Relaxed structures: RhNiP

Films of RhNiP with (10-10) faces were cut to different thicknesses. Each has the bulk's composition, and bare surfaces. The in-plane lattice was held at the bulk's, and all atoms relaxed.

RhNiP (P-62m), relaxed in r2SCAN:
{"group": "P-62m", "cell": {"a": 5.922, "c": 3.506}, "sites": [["Ni", "3f", 0, 0.2589, 0], ["P", "1b", 0, 0, 0.5], ["P", "2c", "1/3", "2/3", 0], ["Rh", "3g", 0, 0.6102, 0.5]]}

RhNiP (P-62m), relaxed in r2SCAN+rVV10:
{"group": "P-62m", "cell": {"a": 5.908, "c": 3.492}, "sites": [["Ni", "3f", 0, 0.2583, 0], ["P", "1b", 0, 0, 0.5], ["P", "2c", "1/3", "2/3", 0], ["Rh", "3g", 0, 0.6092, 0.5]]}

The (10-10) surface of RhNiP (P-62m), 5.1 Å film, relaxed in r2SCAN:
9
Lattice="5.9223 0 0 0 3.5056 0 0 0 17.0103" pbc="T T F"
Rh 1.538 1.753 6.672
P 0.058 0 6.803
Ni 3.798 0 7.21
Ni 1.594 0 8.505
P 3.028 1.753 8.505
Rh 5.318 1.753 8.505
Ni 3.798 0 9.8
P 0.058 0 10.208
Rh 1.538 1.753 10.338

The (10-10) surface of RhNiP (P-62m), 5.1 Å film, relaxed in PBEsol:
9
Lattice="5.9005 0 0 0 3.4797 0 0 0 17.0103" pbc="T T F"
Rh 1.539 1.74 6.673
P 0.052 0 6.8
Ni 3.774 0 7.208
Ni 1.579 0 8.505
P 3.024 1.74 8.505
Rh 5.317 1.74 8.505
Ni 3.774 0 9.802
P 0.052 0 10.21
Rh 1.539 1.74 10.338

The (10-10) surface of RhNiP (P-62m), 5.1 Å film, relaxed in r2SCAN+rVV10:
9
Lattice="5.9079 0 0 0 3.4921 0 0 0 17.0103" pbc="T T F"
Rh 1.54 1.746 6.671
P 0.054 0 6.796
Ni 3.784 0 7.208
Ni 1.586 0 8.505
P 3.023 1.746 8.505
Rh 5.311 1.746 8.505
Ni 3.784 0 9.802
P 0.054 0 10.214
Rh 1.54 1.746 10.339

The (10-10) surface of RhNiP (P-62m), 10.2 Å film, relaxed in r2SCAN:
18
Lattice="5.9223 0 0 0 3.5056 0 0 0 22.1228" pbc="T T F"
Rh 1.494 1.753 6.674
P 0.006 0 6.822
Ni 3.736 0 7.215
P 2.989 1.753 8.425
Ni 1.495 0 8.572
Rh 5.298 1.753 8.559
Ni 3.772 0 9.84
P 0.038 0 10.223
Rh 1.9 1.753 10.526
Rh 4.861 1.753 11.597
P 2.999 0 11.9
Ni 0.811 0 12.283
Ni 4.457 0 13.551
Rh 2.337 1.753 13.564
P 0.028 1.753 13.697
Ni 0.775 0 14.908
P 2.967 0 15.301
Rh 4.455 1.753 15.449

The (10-10) surface of RhNiP (P-62m), 10.2 Å film, relaxed in PBEsol:
18
Lattice="5.9005 0 0 0 3.4797 0 0 0 22.1228" pbc="T T F"
Rh 1.492 1.74 6.688
P 0 0 6.828
Ni 3.716 0 7.218
P 2.984 1.74 8.437
Ni 1.492 0 8.585
Rh 5.296 1.74 8.572
Ni 3.753 0 9.834
P 0.038 0 10.227
Rh 1.881 1.74 10.54
Rh 4.831 1.74 11.582
P 2.988 0 11.896
Ni 0.803 0 12.288
Ni 4.443 0 13.538
Rh 2.346 1.74 13.551
P 0.034 1.74 13.686
Ni 0.766 0 14.905
P 2.951 0 15.295
Rh 4.442 1.74 15.435

The (10-10) surface of RhNiP (P-62m), 10.2 Å film, relaxed in r2SCAN+rVV10:
18
Lattice="5.9079 0 0 0 3.4921 0 0 0 22.1228" pbc="T T F"
Rh 1.495 1.746 6.678
P 0.004 0 6.819
Ni 3.727 0 7.218
P 2.984 1.746 8.433
Ni 1.495 0 8.575
Rh 5.292 1.746 8.573
Ni 3.758 0 9.84
P 0.037 0 10.223
Rh 1.885 1.746 10.529
Rh 4.839 1.746 11.593
P 2.991 0 11.9
Ni 0.804 0 12.283
Ni 4.449 0 13.548
Rh 2.338 1.746 13.55
P 0.03 1.746 13.69
Ni 0.773 0 14.904
P 2.958 0 15.304
Rh 4.449 1.746 15.444

The (10-10) surface of RhNiP (P-62m), 15.3 Å film, relaxed in r2SCAN:
27
Lattice="5.9223 0 0 0 3.5056 0 0 0 27.2353" pbc="T T F"
Rh 1.467 1.753 6.656
P 5.913 0 6.805
Ni 3.729 0 7.211
P 2.976 1.753 8.412
Ni 1.498 0 8.533
Rh 5.281 1.753 8.566
Ni 3.745 0 9.856
P 0.03 0 10.209
Rh 1.801 1.753 10.463
Rh 4.837 1.753 11.602
P 2.991 0 11.912
Ni 0.814 0 12.299
Ni 4.426 0 13.618
P 0.041 1.753 13.618
Rh 2.358 1.753 13.618
Ni 0.814 0 14.937
P 2.991 0 15.323
Rh 4.837 1.753 15.633
Rh 1.801 1.753 16.773
P 0.03 0 17.026
Ni 3.745 0 17.38
Ni 1.498 0 18.702
Rh 5.281 1.753 18.669
P 2.976 1.753 18.823
Ni 3.729 0 20.025
P 5.913 0 20.43
Rh 1.467 1.753 20.58

The (10-10) surface of RhNiP (P-62m), 15.3 Å film, relaxed in PBEsol:
27
Lattice="5.9005 0 0 0 3.4797 0 0 0 27.2353" pbc="T T F"
Rh 1.469 1.74 6.682
P 5.886 0 6.823
Ni 3.707 0 7.223
P 2.97 1.74 8.436
Ni 1.49 0 8.563
Rh 5.277 1.74 8.582
Ni 3.729 0 9.855
P 0.028 0 10.223
Rh 1.804 1.74 10.499
Rh 4.807 1.74 11.598
P 2.978 0 11.916
Ni 0.803 0 12.308
Ni 4.412 0 13.618
P 0.038 1.74 13.618
Rh 2.359 1.74 13.618
Ni 0.803 0 14.927
P 2.978 0 15.319
Rh 4.807 1.74 15.637
Rh 1.804 1.74 16.736
P 0.028 0 17.012
Ni 3.729 0 17.38
Ni 1.49 0 18.673
Rh 5.277 1.74 18.653
P 2.97 1.74 18.799
Ni 3.707 0 20.013
P 5.886 0 20.413
Rh 1.469 1.74 20.554

The (10-10) surface of RhNiP (P-62m), 15.3 Å film, relaxed in r2SCAN+rVV10:
27
Lattice="5.9079 0 0 0 3.4921 0 0 0 27.2353" pbc="T T F"
Rh 1.471 1.746 6.668
P 5.897 0 6.81
Ni 3.717 0 7.218
P 2.97 1.746 8.427
Ni 1.493 0 8.548
Rh 5.274 1.746 8.575
Ni 3.734 0 9.856
P 0.028 0 10.217
Rh 1.802 1.746 10.481
Rh 4.819 1.746 11.604
P 2.983 0 11.915
Ni 0.807 0 12.304
Ni 4.417 0 13.618
P 0.04 1.746 13.618
Rh 2.355 1.746 13.618
Ni 0.807 0 14.932
P 2.983 0 15.321
Rh 4.819 1.746 15.632
Rh 1.802 1.746 16.754
P 0.028 0 17.019
Ni 3.734 0 17.379
Ni 1.493 0 18.687
Rh 5.274 1.746 18.66
P 2.97 1.746 18.808
Ni 3.717 0 20.017
P 5.897 0 20.426
Rh 1.471 1.746 20.567

The (10-10) surface of RhNiP (P-62m), 20.4 Å film, relaxed in r2SCAN:
36
Lattice="5.9223 0 0 0 3.5056 0 0 0 32.3478" pbc="T T F"
Rh 1.457 1.753 6.65
P 5.902 0 6.8
Ni 3.716 0 7.201
P 2.965 1.753 8.406
Ni 1.485 0 8.53
Rh 5.269 1.753 8.557
Ni 3.735 0 9.845
P 0.019 0 10.202
Rh 1.803 1.753 10.462
Rh 4.824 1.753 11.591
P 2.978 0 11.903
Ni 0.797 0 12.29
Ni 4.418 0 13.602
P 0.031 1.753 13.61
Rh 2.343 1.753 13.597
Ni 0.802 0 14.937
P 2.996 0 15.319
Rh 4.797 1.753 15.605
Rh 1.836 1.753 16.743
P 0.035 0 17.029
Ni 3.764 0 17.41
Ni 1.457 0 18.746
P 2.992 1.753 18.738
Rh 5.304 1.753 18.751
Ni 3.759 0 20.058
P 0.017 0 20.445
Rh 1.863 1.753 20.757
Rh 4.764 1.753 21.886
P 2.98 0 22.146
Ni 0.774 0 22.503
Ni 4.446 0 23.818
Rh 2.308 1.753 23.791
P 0.004 1.753 23.942
Ni 0.754 0 25.146
P 2.94 0 25.548
Rh 4.418 1.753 25.697

The (10-10) surface of RhNiP (P-62m), 20.4 Å film, relaxed in PBEsol:
36
Lattice="5.9005 0 0 0 3.4797 0 0 0 32.3478" pbc="T T F"
Rh 1.46 1.74 6.687
P 5.876 0 6.828
Ni 3.695 0 7.224
P 2.96 1.74 8.44
Ni 1.479 0 8.569
Rh 5.268 1.74 8.583
Ni 3.721 0 9.854
P 0.019 0 10.227
Rh 1.804 1.74 10.508
Rh 4.797 1.74 11.596
P 2.967 0 11.917
Ni 0.79 0 12.311
Ni 4.405 0 13.61
P 0.028 1.74 13.621
Rh 2.345 1.74 13.612
Ni 0.791 0 14.938
P 2.98 0 15.321
Rh 4.769 1.74 15.619
Rh 1.819 1.74 16.729
P 0.03 0 17.027
Ni 3.741 0 17.41
Ni 1.455 0 18.738
P 2.978 1.74 18.727
Rh 5.295 1.74 18.736
Ni 3.74 0 20.037
P 0.017 0 20.431
Rh 1.847 1.74 20.752
Rh 4.754 1.74 21.84
P 2.969 0 22.121
Ni 0.77 0 22.493
Ni 4.429 0 23.779
Rh 2.317 1.74 23.765
P 0.01 1.74 23.908
Ni 0.745 0 25.124
P 2.926 0 25.52
Rh 4.41 1.74 25.661

The (10-10) surface of RhNiP (P-62m), 20.4 Å film, relaxed in r2SCAN+rVV10:
36
Lattice="5.9079 0 0 0 3.4921 0 0 0 32.3478" pbc="T T F"
Rh 1.461 1.746 6.667
P 5.886 0 6.809
Ni 3.706 0 7.215
P 2.96 1.746 8.426
Ni 1.482 0 8.549
Rh 5.263 1.746 8.574
Ni 3.724 0 9.852
P 0.018 0 10.215
Rh 1.799 1.746 10.483
Rh 4.807 1.746 11.599
P 2.971 0 11.912
Ni 0.793 0 12.301
Ni 4.41 0 13.608
P 0.029 1.746 13.617
Rh 2.342 1.746 13.607
Ni 0.796 0 14.937
P 2.986 0 15.321
Rh 4.782 1.746 15.612
Rh 1.828 1.746 16.736
P 0.032 0 17.027
Ni 3.75 0 17.411
Ni 1.456 0 18.739
P 2.983 1.746 18.731
Rh 5.296 1.746 18.741
Ni 3.747 0 20.046
P 0.017 0 20.436
Rh 1.853 1.746 20.749
Rh 4.753 1.746 21.864
P 2.972 0 22.133
Ni 0.77 0 22.495
Ni 4.436 0 23.799
Rh 2.31 1.746 23.774
P 0.006 1.746 23.922
Ni 0.752 0 25.132
P 2.932 0 25.539
Rh 4.415 1.746 25.68
